Relaxed structures: Bi12S23I

A second I atom was put on S sites at different distances from the first, in I-doped BiS2. All runs used one cell of 36 atoms, in which the atoms and the lattice relaxed.

Bi12S23I (Cm), spin-polarized, relaxed in r2SCAN+D3(BJ):
{"group": "Cm", "cell": {"a": 16.001, "b": 12.117, "c": 11.477, "beta": 126.97}, "sites": [["Bi", "2a", 0.1097, 0, 0.3886], ["Bi", "2a", 0.2006, 0, 0.1023], ["Bi", "2a", 0.3075, 0.5, 0.9053], ["Bi", "2a", 0.3997, 0.5, 0.6184], ["Bi", "4b", 0.1143, 0.3328, 0.4008], ["Bi", "4b", 0.193, 0.3379, 0.0898], ["Bi", "4b", 0.2847, 0.1735, 0.8873], ["Bi", "4b", 0.3936, 0.1634, 0.6119], ["I", "2a", 0.4728, 0, 0.0852], ["S", "2a", 0.0424, 0.5, 0.9049], ["S", "2a", 0.0794, 0.5, 0.5411], ["S", "2a", 0.1544, 0, 0.8408], ["S", "2a", 0.2198, 0.5, 0.3615], ["S", "2a", 0.2873, 0, 0.6495], ["S", "2a", 0.3394, 0.5, 0.1558], ["S", "2a", 0.4245, 0, 0.462], ["S", "4b", 0.0338, 0.1645, 0.9485], ["S", "4b", 0.0793, 0.1635, 0.5398], ["S", "4b", 0.1559, 0.3326, 0.8348], ["S", "4b", 0.2136, 0.167, 0.35], ["S", "4b", 0.2919, 0.3306, 0.6578], ["S", "4b", 0.3321, 0.1737, 0.1505], ["S", "4b", 0.4266, 0.3358, 0.4694], ["S", "4b", 0.4625, 0.3349, 0.0517]]}

Bi12S23I (Cm), spin-polarized, relaxed in rVV10:
{"group": "Cm", "cell": {"a": 16.286, "b": 12.314, "c": 11.608, "beta": 127.56}, "sites": [["Bi", "2a", 0.1073, 0, 0.3835], ["Bi", "2a", 0.2037, 0, 0.1065], ["Bi", "2a", 0.3066, 0.5, 0.9039], ["Bi", "2a", 0.4006, 0.5, 0.6199], ["Bi", "4b", 0.1118, 0.3326, 0.3969], ["Bi", "4b", 0.1971, 0.3374, 0.0956], ["Bi", "4b", 0.2816, 0.1737, 0.882], ["Bi", "4b", 0.3956, 0.1631, 0.6168], ["I", "2a", 0.4704, 0, 0.0823], ["S", "2a", 0.0441, 0.5, 0.9062], ["S", "2a", 0.0784, 0.5, 0.5395], ["S", "2a", 0.1517, 0, 0.8377], ["S", "2a", 0.2183, 0.5, 0.3574], ["S", "2a", 0.2872, 0, 0.6518], ["S", "2a", 0.3437, 0.5, 0.161], ["S", "2a", 0.4241, 0, 0.4632], ["S", "4b", 0.0349, 0.1653, 0.95], ["S", "4b", 0.0775, 0.1637, 0.5368], ["S", "4b", 0.1543, 0.3339, 0.8333], ["S", "4b", 0.2128, 0.1669, 0.3483], ["S", "4b", 0.2923, 0.331, 0.6594], ["S", "4b", 0.3354, 0.1732, 0.1534], ["S", "4b", 0.4256, 0.3346, 0.4692], ["S", "4b", 0.463, 0.3337, 0.0519]]}

Bi6S11I (C2/m), close pair, relaxed in r2SCAN+D3(BJ):
{"group": "C2/m", "cell": {"a": 15.835, "b": 12.13, "c": 11.626, "beta": 122.4}, "sites": [["Bi", "4i", 0.1047, 0, 0.3915], ["Bi", "4i", 0.1872, 0, 0.088], ["Bi", "8j", 0.1251, 0.3372, 0.4283], ["Bi", "8j", 0.1884, 0.3292, 0.0811], ["I", "4i", 0.0103, 0.5, 0.8538], ["S", "4i", 0.0776, 0.5, 0.5596], ["S", "4i", 0.1763, 0, 0.8585], ["S", "4i", 0.2277, 0.5, 0.3797], ["S", "8j", 0.0355, 0.1572, 0.9461], ["S", "8j", 0.0767, 0.1563, 0.5435], ["S", "8j", 0.1738, 0.3199, 0.8471], ["S", "8j", 0.2061, 0.1741, 0.3385]]}

Bi6S11I (C2/m), close pair, relaxed in rVV10:
{"group": "C2/m", "cell": {"a": 16.174, "b": 12.333, "c": 11.711, "beta": 123.92}, "sites": [["Bi", "4i", 0.1008, 0, 0.8832], ["Bi", "4i", 0.1902, 0, 0.5902], ["Bi", "8j", 0.123, 0.3372, 0.9229], ["Bi", "8j", 0.1949, 0.3284, 0.5909], ["I", "4i", 0.0135, 0.5, 0.3592], ["S", "4i", 0.0784, 0.5, 0.0574], ["S", "4i", 0.1689, 0, 0.3496], ["S", "4i", 0.2276, 0.5, 0.8772], ["S", "8j", 0.0358, 0.1595, 0.4471], ["S", "8j", 0.0764, 0.1568, 0.04], ["S", "8j", 0.169, 0.3218, 0.344], ["S", "8j", 0.2042, 0.174, 0.8342]]}

Bi6S11I (P1), middle pair, relaxed in r2SCAN+D3(BJ):
36
Lattice="7.9737 6.1218 0.1862 -7.9491 6.0885 -0.0797 1.0415 -6.0249 9.4448" pbc="T T T"
S -1.01 1.88 0.469
Bi 2.096 4.35 0.505
S -0.966 10.206 0.466
Bi 2.366 8.059 0.673
Bi -5.593 5.918 0.909
I -1.018 5.894 1.16
S -3.879 3.809 1.35
S 4.124 6.161 1.406
I 4.327 2.337 1.777
S 0.944 2.114 3.309
S -6.94 4.14 3.272
Bi -0.943 0.004 3.734
S 1.052 6.082 3.718
Bi -0.907 4.137 4.005
Bi -0.809 8.169 3.998
S 3.662 -0.069 4.396
S -4.379 2.014 4.548
S 3.632 4.298 4.631
S -2.433 1.943 5.213
S -2.443 6.185 5.238
S 5.569 4.166 5.333
Bi 2.099 2.039 5.639
Bi 2.098 -1.823 5.868
S 0.109 0.078 6.088
Bi 2.178 6.227 6.063
S 0.145 3.926 6.378
S 8.104 2.155 6.457
S -3.218 3.977 7.83
S 4.72 2.254 7.921
S -3.284 0.078 8.056
S 2.399 0.035 8.157
Bi -1.423 2.181 8.236
Bi -1.554 -2.022 8.494
Bi 6.534 0.116 8.643
S 1.897 -4.074 8.991
S 1.927 4.394 8.994

Bi6S11I (P1), middle pair, relaxed in rVV10:
36
Lattice="8.1244 6.2106 0.1566 -8.1036 6.1819 -0.0521 1.0295 -6.1165 9.4397" pbc="T T T"
S -1.027 1.94 0.495
S -0.982 10.326 0.49
Bi 2.148 4.41 0.559
Bi 2.44 8.195 0.744
Bi -5.684 6.009 0.984
I -1.078 6.019 1.106
S -3.91 3.878 1.395
S 4.226 6.242 1.471
I 4.419 2.384 1.793
S 0.96 2.124 3.272
S -7.085 4.214 3.257
Bi -0.965 -0.002 3.681
S 1.076 6.185 3.66
Bi -0.925 4.204 3.937
Bi -0.845 8.287 3.966
S 3.716 -0.057 4.386
S -4.5 2.064 4.555
S 3.669 4.345 4.621
S -2.507 2.002 5.164
S -2.493 6.261 5.223
S 5.647 4.22 5.297
Bi 2.126 2.064 5.671
Bi 2.135 -1.856 5.905
S 0.064 0.075 6.109
Bi 2.205 6.308 6.084
S 8.24 2.189 6.448
S 0.125 4.002 6.371
S -3.339 4.071 7.824
S 4.751 2.238 7.896
S -3.415 0.072 8.022
Bi -1.523 2.188 8.138
S 2.39 0.036 8.176
Bi -1.634 -2.068 8.423
Bi 6.637 0.093 8.646
S 1.906 -4.138 9.013
S 1.935 4.442 9.014

Bi6S11I (Cm), far pair, relaxed in r2SCAN+D3(BJ):
{"group": "Cm", "cell": {"a": 16.077, "b": 12.155, "c": 11.694, "beta": 126.6}, "sites": [["Bi", "2a", 0.0833, 0, 0.3498], ["Bi", "2a", 0.2083, 0, 0.1128], ["Bi", "2a", 0.3011, 0.5, 0.9015], ["Bi", "2a", 0.3967, 0.5, 0.6217], ["Bi", "4b", 0.1213, 0.3337, 0.4093], ["Bi", "4b", 0.1715, 0.3448, 0.0629], ["Bi", "4b", 0.3007, 0.17, 0.9204], ["Bi", "4b", 0.4002, 0.1724, 0.5967], ["I", "2a", 0.2825, 0, 0.6614], ["I", "2a", 0.4862, 0, 0.12], ["S", "2a", 0.0382, 0.5, 0.8767], ["S", "2a", 0.0844, 0.5, 0.5471], ["S", "2a", 0.1667, 0, 0.8584], ["S", "2a", 0.2251, 0.5, 0.3715], ["S", "2a", 0.3322, 0.5, 0.1455], ["S", "2a", 0.4283, 0, 0.459], ["S", "4b", 0.0349, 0.1578, 0.9548], ["S", "4b", 0.0707, 0.1558, 0.5233], ["S", "4b", 0.1584, 0.3198, 0.8315], ["S", "4b", 0.2129, 0.1646, 0.3518], ["S", "4b", 0.2987, 0.3302, 0.6615], ["S", "4b", 0.3294, 0.1816, 0.1603], ["S", "4b", 0.42, 0.3383, 0.4573], ["S", "4b", 0.4648, 0.3466, 0.0573]]}

Bi6S11I (Cm), far pair, relaxed in rVV10:
{"group": "Cm", "cell": {"a": 16.397, "b": 12.342, "c": 11.784, "beta": 127.28}, "sites": [["Bi", "2a", 0.0753, 0, 0.3361], ["Bi", "2a", 0.2111, 0, 0.118], ["Bi", "2a", 0.2963, 0.5, 0.8944], ["Bi", "2a", 0.3984, 0.5, 0.6218], ["Bi", "4b", 0.1208, 0.3316, 0.4068], ["Bi", "4b", 0.1756, 0.3435, 0.0711], ["Bi", "4b", 0.2963, 0.1699, 0.9146], ["Bi", "4b", 0.4033, 0.1714, 0.6029], ["I", "2a", 0.2824, 0, 0.6631], ["I", "2a", 0.4825, 0, 0.117], ["S", "2a", 0.0393, 0.5, 0.8823], ["S", "2a", 0.0848, 0.5, 0.5461], ["S", "2a", 0.1625, 0, 0.8539], ["S", "2a", 0.224, 0.5, 0.3655], ["S", "2a", 0.3362, 0.5, 0.1499], ["S", "2a", 0.4296, 0, 0.4617], ["S", "4b", 0.036, 0.1589, 0.9569], ["S", "4b", 0.0707, 0.1545, 0.521], ["S", "4b", 0.1553, 0.3219, 0.8292], ["S", "4b", 0.2132, 0.1653, 0.3499], ["S", "4b", 0.3004, 0.3312, 0.665], ["S", "4b", 0.3318, 0.1813, 0.1632], ["S", "4b", 0.4212, 0.3364, 0.4578], ["S", "4b", 0.4642, 0.3456, 0.0568]]}
